Relaxed structures: ZnTiN2

One point defect at a time was put into ZnTiN2: Ti vacancy; Ti-on-Zn antisite; F interstitial. The perfect cell has 40 atoms. Its lattice was held, and the atoms relaxed.

ZnTiN2 (I-42d), relaxed in r2SCAN+rVV10:
{"group": "I-42d", "cell": {"a": 4.564, "c": 9.116}, "sites": [["N", "8d", 0.2281, 0.75, 0.625], ["Ti", "4b", 0, 0, 0.5], ["Zn", "4a", 0, 0, 0]]}

A neutral Ti vacancy in ZnTiN2 (I-42d), 40-atom cell, spin-polarized, relaxed in r2SCAN:
{"group": "I-4", "cell": {"a": 10.233, "c": 9.132}, "sites": [["N", "8g", 0.0386, 0.3539, 0.6252], ["N", "8g", 0.0471, 0.8404, 0.3778], ["N", "8g", 0.0576, 0.8348, 0.855], ["N", "8g", 0.0591, 0.3468, 0.1238], ["N", "8g", 0.242, 0.2447, 0.3749], ["Ti", "2d", 0, 0.5, 0.75], ["Ti", "8g", 0.098, 0.2033, 0.2523], ["Ti", "8g", 0.1024, 0.7009, 0.5015], ["Zn", "2b", 0, 0, 0.5], ["Zn", "2c", 0, 0.5, 0.25], ["Zn", "8g", 0.0979, 0.6978, 0.9992], ["Zn", "8g", 0.1051, 0.199, 0.7486]]}

A neutral Ti vacancy in ZnTiN2 (I-42d), 40-atom cell, spin-polarized, relaxed in PBEsol:
{"group": "I-4", "cell": {"a": 10.178, "c": 9.107}, "sites": [["N", "8g", 0.0395, 0.3538, 0.6253], ["N", "8g", 0.0479, 0.8411, 0.3779], ["N", "8g", 0.0581, 0.8363, 0.8544], ["N", "8g", 0.0584, 0.3473, 0.123], ["N", "8g", 0.2423, 0.2453, 0.375], ["Ti", "2d", 0, 0.5, 0.75], ["Ti", "8g", 0.0977, 0.2024, 0.2514], ["Ti", "8g", 0.1025, 0.7011, 0.5015], ["Zn", "2b", 0, 0, 0.5], ["Zn", "2c", 0, 0.5, 0.25], ["Zn", "8g", 0.0975, 0.6996, 0.9976], ["Zn", "8g", 0.1043, 0.199, 0.7496]]}

A neutral Ti vacancy in ZnTiN2 (I-42d), 40-atom cell, spin-polarized, relaxed in r2SCAN+rVV10:
{"group": "I-4", "cell": {"a": 10.205, "c": 9.116}, "sites": [["N", "8g", 0.0392, 0.3536, 0.6254], ["N", "8g", 0.0473, 0.8407, 0.3778], ["N", "8g", 0.0569, 0.836, 0.8563], ["N", "8g", 0.0588, 0.347, 0.1237], ["N", "8g", 0.2417, 0.2445, 0.3746], ["Ti", "2d", 0, 0.5, 0.75], ["Ti", "8g", 0.0976, 0.2028, 0.2517], ["Ti", "8g", 0.1022, 0.7009, 0.5017], ["Zn", "2b", 0, 0, 0.5], ["Zn", "2c", 0, 0.5, 0.25], ["Zn", "8g", 0.0982, 0.6982, 0.9994], ["Zn", "8g", 0.1052, 0.199, 0.749]]}

A neutral Ti-on-Zn antisite in ZnTiN2 (I-42d), 40-atom cell, relaxed in r2SCAN:
{"group": "I-4", "cell": {"a": 10.233, "c": 9.132}, "sites": [["N", "8g", 0.0413, 0.855, 0.8739], ["N", "8g", 0.043, 0.3492, 0.6288], ["N", "8g", 0.0563, 0.3586, 0.1259], ["N", "8g", 0.0606, 0.8464, 0.3749], ["N", "8g", 0.2426, 0.251, 0.8776], ["Ti", "2a", 0, 0, 0], ["Ti", "2c", 0, 0.5, 0.25], ["Ti", "2d", 0, 0.5, 0.75], ["Ti", "8g", 0.1003, 0.2, 0.7523], ["Ti", "8g", 0.1023, 0.7012, 0.4993], ["Zn", "2b", 0, 0, 0.5], ["Zn", "8g", 0.0954, 0.7007, 0.0004], ["Zn", "8g", 0.0995, 0.2004, 0.2521]]}

A neutral Ti-on-Zn antisite in ZnTiN2 (I-42d), 40-atom cell, relaxed in PBEsol:
{"group": "I-4", "cell": {"a": 10.178, "c": 9.107}, "sites": [["N", "8g", 0.0418, 0.855, 0.8736], ["N", "8g", 0.0432, 0.3493, 0.6286], ["N", "8g", 0.0563, 0.3583, 0.1259], ["N", "8g", 0.0603, 0.8467, 0.3749], ["N", "8g", 0.243, 0.2504, 0.8779], ["Ti", "2a", 0, 0, 0], ["Ti", "2c", 0, 0.5, 0.25], ["Ti", "2d", 0, 0.5, 0.75], ["Ti", "8g", 0.1003, 0.2001, 0.7523], ["Ti", "8g", 0.1023, 0.7013, 0.4995], ["Zn", "2b", 0, 0, 0.5], ["Zn", "8g", 0.0949, 0.7005, 0.9998], ["Zn", "8g", 0.0995, 0.2006, 0.2524]]}

A neutral Ti-on-Zn antisite in ZnTiN2 (I-42d), 40-atom cell, relaxed in r2SCAN+rVV10:
{"group": "I-4", "cell": {"a": 10.205, "c": 9.116}, "sites": [["N", "8g", 0.0416, 0.8549, 0.8739], ["N", "8g", 0.0433, 0.3493, 0.6286], ["N", "8g", 0.0562, 0.3584, 0.1259], ["N", "8g", 0.0603, 0.8466, 0.3749], ["N", "8g", 0.2429, 0.2508, 0.8776], ["Ti", "2a", 0, 0, 0], ["Ti", "2c", 0, 0.5, 0.25], ["Ti", "2d", 0, 0.5, 0.75], ["Ti", "8g", 0.1003, 0.2, 0.7522], ["Ti", "8g", 0.1023, 0.7012, 0.4992], ["Zn", "2b", 0, 0, 0.5], ["Zn", "8g", 0.0954, 0.7007, 0.0003], ["Zn", "8g", 0.0995, 0.2005, 0.2521]]}

A neutral F interstitial in ZnTiN2 (I-42d), 40-atom cell, spin-polarized, relaxed in r2SCAN:
41
Lattice="2.2881 6.8644 -4.5662 6.8644 -2.2881 -4.5662 -2.2881 -6.8644 -4.5662" pbc="T T T"
Ti 4.55 -2.281 -11.409
Zn 6.817 -0.019 -11.444
N 5.719 -3.312 -10.277
N 3.38 -1.235 -10.3
N 5.675 1.156 -10.295
Zn 4.575 -4.568 -9.169
Ti 2.234 -2.287 -9.175
Ti 6.847 -2.264 -9.154
Zn 4.513 -0.006 -9.158
Ti 6.804 2.297 -9.186
N 3.291 -3.448 -8.132
N 3.289 -8.021 -8.023
N 1.216 -1.15 -7.992
N 5.794 -1.114 -8.023
N 3.3 1.158 -8.022
N 7.855 1.16 -8.023
N 5.803 3.395 -7.876
Zn -0.056 -2.274 -6.886
Zn 4.587 -2.215 -6.94
Ti 2.247 0.045 -6.875
Ti 6.843 0.017 -6.869
Ti 2.271 -4.54 -6.824
Zn 4.532 2.257 -6.843
N -1.205 -5.637 -5.732
N 5.809 -3.575 -5.711
N 0.979 -3.548 -5.733
F 3.408 -3.264 -5.721
N 3.409 -0.863 -5.717
N 1.104 1.07 -5.72
N 5.721 1.054 -5.723
N 3.391 3.503 -5.738
Ti -0.079 -4.587 -4.58
Zn 6.837 -2.294 -4.57
Ti 4.559 0.059 -4.558
Zn 2.253 2.299 -4.57
Zn 2.219 -2.22 -4.508
N -1.104 -3.438 -3.438
N 1.021 -1.109 -3.429
N 3.508 1.194 -3.415
Ti -0.012 -2.313 -2.315
Zn 2.273 0.034 -2.294

A neutral F interstitial in ZnTiN2 (I-42d), 40-atom cell, spin-polarized, relaxed in PBEsol:
41
Lattice="2.2758 6.8274 -4.5533 6.8274 -2.2758 -4.5533 -2.2758 -6.8274 -4.5533" pbc="T T T"
Ti 4.525 -2.27 -11.38
Zn 6.781 -0.021 -11.414
N 3.36 -1.228 -10.273
N 5.645 1.144 -10.27
N 5.687 -3.297 -10.249
Ti 6.768 2.282 -9.162
Zn 4.552 -4.543 -9.142
Ti 2.221 -2.275 -9.148
Ti 6.809 -2.249 -9.13
Zn 4.486 -0.006 -9.135
N 3.278 -3.429 -8.104
N 3.275 -7.978 -8.001
N 1.205 -1.144 -7.971
N 5.763 -1.1 -8.004
N 3.288 1.149 -7.998
N 7.819 1.155 -7.999
N 5.766 3.376 -7.861
Zn -0.053 -2.261 -6.865
Zn 4.571 -2.201 -6.927
Ti 2.236 0.041 -6.856
Ti 2.257 -4.518 -6.805
Ti 6.81 0.02 -6.849
Zn 4.506 2.244 -6.823
N -1.198 -5.611 -5.715
N 5.774 -3.551 -5.696
N 0.975 -3.525 -5.713
F 3.383 -3.246 -5.701
N 3.392 -0.872 -5.7
N 1.1 1.067 -5.705
N 5.69 1.053 -5.706
N 3.373 3.482 -5.721
Ti -0.078 -4.565 -4.565
Zn 6.8 -2.282 -4.556
Zn 2.24 2.287 -4.558
Zn 2.2 -2.203 -4.484
Ti 4.534 0.057 -4.546
N -1.101 -3.42 -3.427
N 1.013 -1.095 -3.413
N 3.485 1.187 -3.409
Ti -0.014 -2.299 -2.308
Zn 2.263 0.037 -2.287

A neutral F interstitial in ZnTiN2 (I-42d), 40-atom cell, spin-polarized, relaxed in r2SCAN+rVV10:
41
Lattice="2.282 6.8459 -4.5578 6.8459 -2.282 -4.5578 -2.282 -6.8459 -4.5578" pbc="T T T"
Ti 4.537 -2.275 -11.388
Zn 6.799 -0.02 -11.424
N 5.703 -3.304 -10.258
N 3.369 -1.231 -10.281
N 5.66 1.149 -10.276
Zn 4.563 -4.555 -9.152
Ti 2.227 -2.281 -9.159
Ti 6.784 2.291 -9.169
Ti 6.829 -2.257 -9.137
Zn 4.5 -0.007 -9.141
N 3.284 -3.437 -8.117
N 3.281 -8 -8.009
N 1.21 -1.147 -7.977
N 5.777 -1.11 -8.007
N 3.293 1.154 -8.007
N 7.836 1.157 -8.009
N 5.784 3.387 -7.866
Zn -0.056 -2.268 -6.873
Zn 4.574 -2.21 -6.927
Ti 2.241 0.044 -6.862
Ti 6.825 0.018 -6.856
Ti 2.266 -4.527 -6.811
Zn 4.52 2.251 -6.83
N -1.201 -5.623 -5.722
N 5.795 -3.562 -5.7
N 0.98 -3.534 -5.72
F 3.398 -3.253 -5.708
N 3.4 -0.87 -5.706
N 1.101 1.068 -5.709
N 5.705 1.053 -5.712
N 3.381 3.492 -5.728
Ti -0.078 -4.575 -4.572
Zn 6.82 -2.287 -4.561
Zn 2.247 2.292 -4.561
Zn 2.212 -2.214 -4.5
Ti 4.546 0.058 -4.55
N -1.102 -3.429 -3.432
N 1.019 -1.104 -3.422
N 3.499 1.191 -3.408
Ti -0.012 -2.307 -2.312
Zn 2.268 0.035 -2.29
